Computed properties of Mn6Zn2CN (Fm-3m)

This crystal was built from Mn3ZnC (Pm-3m) by replacing 50% of the C by N in an ordered pattern.

Structure relaxed by r2SCAN in our DFT code. Relaxed separately: the hybrid HSE06 (our DFT code) and PBEsol (our DFT code).

Computing times, on virtual CPUs of a shared AMD EPYC server
Method | k-points | One run
r2SCAN (our DFT code) | 8×8×8 | 81 s on 1 CPU
PBEsol (our DFT code) | 8×8×8 | 56 s on 1 CPU
mBEEF (VASP) | 8×8×8 | not given
r2SCAN (our DFT code, second run) | 8×8×8 | 1.8 min on 1 CPU
HSE06 (our DFT code) | 8×8×8 | 47 s on 16 CPUs
HISS (our DFT code) | 8×8×8 | 76 s on 16 CPUs
PBEsol+DMFT (w2dynamics) | 12×12×12 | not given
One run is the wall time to compute the 10-atom cell from scratch, at fixed geometry with those k-points, plus any analysis of its bands, orbitals and charges, which differs between methods. DMFT's k-points and times are for primitive cells, which can have fewer atoms, and one run covers its bands and all the iterations of its loop.

r2SCAN tends to overstate a metal's moments. The formation energy's elemental references include diamond-cubic C and antiferromagnetic fcc Mn. HSE06 tends to make a metal's bands too wide and its moments too large, so a GGA is often nearer to measurement. Bulk Mn6Zn2CN was computed with parallel spins. At its relaxed geometry under PBEsol, the lower of two antiparallel starts ends within 15 meV per magnetic atom, so the true order is left open. That test may not hold for r2SCAN, which finds much larger moments.

data_Mn6Zn2CN
_symmetry_space_group_name_H-M 'Fm-3m'
_symmetry_Int_Tables_number 225
_cell_length_a 7.956
_cell_length_b 7.956
_cell_length_c 7.956
_cell_angle_alpha 90
_cell_angle_beta 90
_cell_angle_gamma 90
loop_
_atom_site_label
_atom_site_fract_x
_atom_site_fract_y
_atom_site_fract_z
N1 0 0 0.5
C1 0 0 0
Mn1 0 0 0.2498
Zn1 0.25 0.25 0.25

Property | Method and value
Formation energy (eV/atom) | r2SCAN gives −0.270, HSE06 gives −0.121, PBEsol gives −0.174
Spin moment per atom (μB) | r2SCAN gives 2.07, HSE06 gives 2.26, PBEsol gives 0.86
Volume per atom (Å³) | r2SCAN gives 12.59, HSE06 gives 13.47, PBEsol gives 10.54
Bulk modulus (GPa) | PBEsol gives 219

It has no band gap in r2SCAN, and the states at the Fermi level are mainly Mn d. It has none in HSE06 or HISS either. The machine-learned potential MACE-MPA-0 disagrees on the bulk modulus, giving 135 GPa. Dynamical mean-field theory (PBEsol+DMFT in w2dynamics; U = 6.8 eV and J = 0.76 eV on Mn d; a static U of 6 eV on N p) describes the paramagnet at 600 K. Such results depend on U and J, and some true Mott insulators stay metals. The paramagnet is a bad metal, in which d electrons of Mn scatter too strongly to form quasiparticles, so it has no mass enhancement. It has unscreened d moments of up to 3.0 μB.

At 0 K, r2SCAN finds no imaginary vibration at the zone centre. Its r2SCAN energy of mixing from Mn3ZnC and Mn3ZnN in the Pm-3m structure is −3 meV/atom.